Relaxed structures from a DFT study of interstitial Mo in GaAs (F-43m); neutral

They can include metastable forms, forms that only their symmetry keeps from distorting, and reference structures, such as a clean host or a free molecule. Many lattices were held, and may come from another functional.

A supercell with the defect (32 As, 32 Ga and 1 Mo atoms), relaxed in r2SCAN:
65
Lattice="0 11.3437 0 -11.3437 0 0 0 0 11.3437" pbc="T T T"
Ga -2.83 2.845 0.008
Ga -0.008 5.666 0.008
Ga -8.5 8.515 0.008
Ga -5.678 11.336 0.008
Ga -8.448 2.896 0.059
Ga -0.06 11.285 0.059
As -9.926 1.419 1.448
As -4.254 1.419 1.413
As -7.058 4.286 1.449
As -1.425 4.261 1.424
As -9.926 7.091 1.413
As -4.254 7.091 1.417
As -7.083 9.92 1.424
As -1.45 9.895 1.449
Ga -2.845 0.014 2.845
Ga -5.663 2.823 2.844
Ga -0.008 2.845 2.829
Ga -8.521 5.681 2.844
Ga -2.839 5.676 2.839
Ga -11.33 8.5 2.844
Ga -5.669 8.505 2.839
Ga -8.5 11.336 2.829
As -7.094 1.419 4.254
As -1.414 1.419 4.254
As -9.926 4.25 4.254
As -4.254 4.254 4.254
As -7.091 7.091 4.254
As -1.417 7.091 4.254
As -9.926 9.931 4.254
As -4.254 9.927 4.254
Ga -5.663 0.014 5.663
Ga -8.5 2.845 5.678
Ga -2.845 2.823 5.663
Ga -11.33 5.681 5.663
Ga -5.669 5.676 5.668
Ga -8.521 8.5 5.663
Ga -2.839 8.505 5.668
Ga -0.008 11.336 5.678
As -9.926 1.419 7.059
As -4.254 1.419 7.094
As -7.083 4.261 7.083
As -1.45 4.286 7.058
As -9.926 7.091 7.094
As -4.254 7.091 7.09
As -7.058 9.895 7.058
As -1.425 9.92 7.083
Ga -0.059 2.896 8.448
Ga -8.448 11.285 8.448
Ga -5.678 2.845 8.499
Ga -8.5 5.666 8.499
Ga -2.845 5.681 8.521
Ga -5.663 8.5 8.521
Ga -0.008 8.515 8.499
Ga -2.83 11.336 8.499
Mo -9.926 1.419 9.925
As -7.06 1.419 9.926
As -1.448 1.419 9.925
As -9.926 4.285 9.925
As -4.254 4.25 9.926
As -7.094 7.091 9.925
As -1.414 7.091 9.926
As -9.926 9.897 9.926
As -4.254 9.931 9.925
Ga -5.663 5.681 11.33
Ga -2.845 8.5 11.33

A supercell with the defect (108 As, 108 Ga and 1 Mo atoms), relaxed in r2SCAN:
217
Lattice="0 17.0155 0 -17.0155 0 0 0 0 17.0155" pbc="T T T"
Ga -5.67 0.001 0
Ga -8.509 2.836 0
Ga -2.831 2.848 0.008
Ga -5.675 5.675 0.001
Ga -0.011 5.667 0.011
Ga -14.18 8.507 0
Ga -8.505 8.511 -0.001
Ga -2.838 8.512 0.001
Ga -11.341 11.34 0.001
Ga -5.673 11.342 0
Ga 0.001 11.346 0
Ga -14.167 14.185 0.008
Ga -8.504 14.178 0.001
Ga -11.348 17.004 0.012
Ga -14.121 2.895 0.063
Ga -0.059 16.957 0.059
As -9.922 1.412 1.418
As -4.257 1.425 1.417
As -7.093 4.255 1.419
As -1.428 4.263 1.428
As -15.604 7.094 1.418
As -9.921 7.095 1.418
As -4.257 7.093 1.419
As -12.761 9.923 1.419
As -7.089 9.926 1.419
As -1.419 9.929 1.419
As -15.59 12.758 1.417
As -9.923 12.759 1.419
As -4.257 12.758 1.418
As -12.752 15.588 1.428
As -7.087 15.597 1.419
As -15.598 1.418 1.452
As -12.727 4.288 1.451
As -1.45 15.565 1.45
Ga -8.504 -0.001 2.838
Ga -2.848 0.015 2.848
Ga -11.33 2.823 2.849
Ga -5.676 2.838 2.837
Ga -0.008 2.848 2.831
Ga -14.193 5.685 2.849
Ga -8.507 5.673 2.836
Ga -2.844 5.68 2.844
Ga -11.342 8.509 2.836
Ga -5.673 8.51 2.837
Ga -0.001 8.512 2.838
Ga -14.178 11.34 2.837
Ga -8.506 11.343 2.837
Ga -2.836 11.344 2.836
Ga -17 14.167 2.848
Ga -11.336 14.171 2.844
Ga -5.671 14.18 2.836
Ga -14.167 17.007 2.831
As -12.761 1.413 4.259
As -7.09 1.418 4.257
As -1.417 1.425 4.257
As -15.603 4.255 4.259
As -9.921 4.255 4.258
As -4.258 4.254 4.258
As -12.761 7.094 4.258
As -7.09 7.091 4.255
As -1.419 7.093 4.257
As -15.598 9.925 4.257
As -9.925 9.925 4.255
As -4.254 9.927 4.254
As -12.762 12.758 4.258
As -7.089 12.761 4.254
As -1.418 12.758 4.257
As -15.591 15.599 4.257
As -9.923 15.597 4.257
As -4.257 15.598 4.257
Ga -11.341 -0.001 5.675
Ga -5.673 0.001 5.674
Ga 0.001 0.001 5.67
Ga -14.18 2.836 5.671
Ga -8.506 2.837 5.674
Ga -2.837 2.838 5.676
Ga -11.343 5.673 5.672
Ga -5.673 5.674 5.673
Ga -0.001 5.675 5.675
Ga -14.179 8.51 5.674
Ga -8.507 8.508 5.672
Ga -2.837 8.51 5.673
Ga -11.342 11.343 5.673
Ga -5.671 11.344 5.672
Ga 0 11.342 5.674
Ga -14.178 14.178 5.676
Ga -8.506 14.179 5.673
Ga -2.836 14.18 5.671
As -15.598 1.418 7.09
As -9.924 1.418 7.091
As -4.257 1.418 7.09
As -12.761 4.255 7.088
As -7.09 4.256 7.09
As -1.419 4.255 7.093
As -15.597 7.092 7.091
As -9.925 7.09 7.09
As -4.255 7.091 7.09
As -12.76 9.925 7.09
As -7.09 9.926 7.09
As -1.419 9.926 7.089
As -15.598 12.759 7.09
As -9.925 12.761 7.09
As -4.254 12.761 7.089
As -12.761 15.597 7.093
As -7.089 15.596 7.089
As -1.419 15.597 7.087
Ga -14.18 0 8.509
Ga -8.505 0.001 8.505
Ga -2.838 -0.001 8.504
Ga -11.343 2.838 8.505
Ga -5.674 2.837 8.506
Ga 0 2.836 8.509
Ga -14.178 5.673 8.505
Ga -8.507 5.673 8.507
Ga -2.836 5.673 8.507
Ga -11.343 8.508 8.507
Ga -5.672 8.508 8.507
Ga 0.001 8.511 8.505
Ga -14.179 11.341 8.506
Ga -8.507 11.344 8.507
Ga -2.837 11.343 8.506
Ga -11.342 14.179 8.507
Ga -5.673 14.179 8.506
Ga -0.001 14.178 8.504
As -12.763 1.424 9.923
As -7.09 1.418 9.924
As -1.418 1.412 9.922
As -15.592 4.252 9.923
As -9.924 4.254 9.924
As -4.258 4.255 9.921
As -12.762 7.092 9.924
As -7.09 7.09 9.925
As -1.418 7.095 9.921
As -15.597 9.925 9.924
As -9.925 9.926 9.925
As -4.255 9.925 9.925
As -12.761 12.757 9.921
As -7.09 12.761 9.925
As -1.419 12.759 9.923
As -15.604 15.597 9.922
As -9.921 15.597 9.921
As -4.257 15.597 9.923
Ga -11.33 0.014 11.33
Ga -5.675 -0.001 11.341
Ga -8.505 2.838 11.343
Ga -2.849 2.823 11.33
Ga -17.002 5.686 11.33
Ga -11.337 5.678 11.337
Ga -5.672 5.673 11.343
Ga -14.178 8.511 11.343
Ga -8.507 8.508 11.343
Ga -2.836 8.509 11.342
Ga -11.343 11.343 11.343
Ga -5.673 11.343 11.342
Ga -0.001 11.34 11.341
Ga -14.193 14.167 11.33
Ga -8.507 14.18 11.342
Ga -2.844 14.171 11.336
Ga -0.011 17.004 11.348
Ga -14.172 2.844 11.351
As -15.602 1.413 12.732
As -1.451 4.288 12.728
As -12.727 15.564 12.728
As -9.923 1.424 12.763
As -4.259 1.413 12.761
As -12.754 4.261 12.754
As -7.088 4.255 12.761
As -15.592 7.093 12.763
As -9.924 7.092 12.762
As -4.258 7.094 12.761
As -12.761 9.928 12.761
As -7.09 9.925 12.76
As -1.419 9.923 12.761
As -15.603 12.757 12.761
As -9.921 12.757 12.761
As -4.258 12.758 12.762
As -7.093 15.597 12.761
As -1.428 15.588 12.752
Ga -0.063 2.895 14.121
Ga -14.121 16.953 14.121
Ga -8.509 0 14.18
Ga -11.351 2.844 14.172
Ga -5.671 2.836 14.18
Ga -14.172 5.664 14.172
Ga -8.505 5.673 14.178
Ga -2.849 5.686 14.193
Ga -11.343 8.511 14.178
Ga -5.674 8.51 14.179
Ga 0 8.507 14.18
Ga -14.18 11.344 14.18
Ga -8.506 11.341 14.179
Ga -2.837 11.34 14.178
Ga -11.33 14.167 14.193
Ga -5.676 14.178 14.178
Ga -0.008 14.185 14.167
Ga -2.831 17.007 14.167
Mo -15.603 1.413 15.603
As -12.732 1.413 15.602
As -7.09 1.418 15.598
As -1.452 1.418 15.598
As -15.602 4.283 15.602
As -9.923 4.252 15.592
As -4.259 4.255 15.603
As -12.763 7.093 15.592
As -7.09 7.092 15.597
As -1.418 7.094 15.604
As -15.598 9.926 15.598
As -9.924 9.925 15.597
As -4.257 9.925 15.598
As -12.761 12.757 15.603
As -7.09 12.759 15.598
As -1.417 12.758 15.591
As -15.598 15.564 15.598
As -9.922 15.597 15.604
As -4.257 15.599 15.591
Ga -11.33 5.686 17.002
Ga -2.848 14.167 17

A supercell with the defect (32 As, 32 Ga and 1 Mo atoms), relaxed in HSE06 with r2SCAN's correction to the forces for the k-mesh:
65
Lattice="0 11.3332 0 -11.3332 0 0 0 0 11.3332" pbc="T T T"
Ga -2.824 2.839 0.008
Ga -0.007 5.657 0.007
Ga -8.495 8.509 0.008
Ga -5.677 11.326 0.007
Ga -8.441 2.893 0.058
Ga -0.06 11.274 0.06
As -9.915 1.419 1.437
As -4.25 1.417 1.411
As -7.051 4.282 1.449
As -1.423 4.256 1.423
As -9.917 7.084 1.411
As -4.25 7.083 1.416
As -7.077 9.911 1.423
As -1.45 9.884 1.45
Ga -2.843 0.013 2.843
Ga -5.658 2.819 2.843
Ga -0.007 2.839 2.825
Ga -8.515 5.675 2.843
Ga -2.837 5.669 2.837
Ga -11.32 8.491 2.843
Ga -5.665 8.497 2.837
Ga -8.495 11.326 2.825
As -4.25 4.25 4.25
As -7.089 1.417 4.25
As -1.411 1.417 4.25
As -9.917 4.245 4.25
As -7.084 7.084 4.25
As -1.416 7.084 4.25
As -9.917 9.923 4.25
As -4.25 9.918 4.251
Ga -5.659 0.013 5.659
Ga -8.493 2.84 5.676
Ga -2.843 2.819 5.659
Ga -11.321 5.675 5.659
Ga -5.664 5.67 5.664
Ga -8.515 8.491 5.659
Ga -2.837 8.497 5.665
Ga -0.007 11.326 5.677
As -9.915 1.418 7.061
As -4.25 1.417 7.089
As -7.077 4.257 7.077
As -1.449 4.283 7.051
As -9.917 7.084 7.089
As -4.25 7.084 7.084
As -7.051 9.884 7.051
As -1.423 9.911 7.078
Ga -0.058 2.893 8.441
Ga -8.441 11.276 8.441
Ga -5.675 2.84 8.494
Ga -8.493 5.658 8.493
Ga -2.843 5.675 8.515
Ga -5.658 8.491 8.515
Ga -0.007 8.509 8.495
Ga -2.825 11.326 8.495
Mo -9.916 1.417 9.917
As -7.061 1.418 9.915
As -1.437 1.419 9.915
As -4.25 4.245 9.917
As -9.915 4.272 9.915
As -7.089 7.084 9.917
As -1.411 7.084 9.917
As -9.915 9.897 9.915
As -4.25 9.923 9.917
Ga -5.659 5.675 11.321
Ga -2.843 8.49 11.32

A supercell with the defect (32 As, 32 Ga and 1 Mo atoms), relaxed in PBEsol with r2SCAN's correction to the forces for the k-mesh:
65
Lattice="0 11.3667 0 -11.3667 0 0 0 0 11.3667" pbc="T T T"
Ga -2.826 2.85 0.004
Ga -0.009 5.671 0.009
Ga -8.518 8.541 0.005
Ga -5.696 11.358 0.009
Ga -8.46 2.907 0.066
Ga -0.067 11.301 0.067
As -9.946 1.42 1.423
As -4.261 1.423 1.41
As -1.43 4.272 1.43
As -9.944 7.106 1.41
As -4.262 7.106 1.42
As -7.095 9.937 1.43
As -7.066 4.302 1.456
As -1.458 9.909 1.458
Ga -0.004 2.849 2.826
Ga -2.848 5.687 2.848
Ga -5.68 8.519 2.849
Ga -8.517 11.363 2.826
Ga -2.852 0.018 2.852
Ga -5.674 2.826 2.851
Ga -8.541 5.693 2.851
Ga -11.349 8.515 2.852
As -7.114 1.423 4.262
As -1.41 1.423 4.261
As -9.945 4.253 4.262
As -4.264 4.261 4.264
As -7.106 7.103 4.264
As -1.42 7.106 4.262
As -4.262 9.947 4.262
As -9.944 9.957 4.261
Ga -5.672 0.018 5.672
Ga -8.523 2.844 5.701
Ga -2.851 2.826 5.674
Ga -11.349 5.695 5.672
Ga -5.682 5.685 5.682
Ga -8.541 8.516 5.674
Ga -2.848 8.519 5.681
Ga -0.009 11.358 5.696
As -9.951 1.416 7.101
As -4.262 1.423 7.114
As -7.098 4.269 7.099
As -1.456 4.302 7.066
As -9.945 7.105 7.114
As -4.264 7.103 7.106
As -7.065 9.911 7.066
As -1.43 9.937 7.095
Ga -5.701 2.844 8.523
Ga -0.066 2.907 8.459
Ga -8.523 5.666 8.523
Ga -2.851 5.693 8.542
Ga -5.674 8.516 8.542
Ga -0.004 8.541 8.518
Ga -8.46 11.301 8.46
Ga -2.826 11.363 8.518
Mo -9.947 1.42 9.947
As -1.423 1.42 9.947
As -4.262 4.253 9.945
As -7.114 7.105 9.945
As -1.41 7.106 9.944
As -9.947 9.944 9.947
As -4.261 9.957 9.944
As -7.1 1.416 9.951
As -9.951 4.267 9.951
Ga -5.672 5.695 11.349
Ga -2.852 8.515 11.349
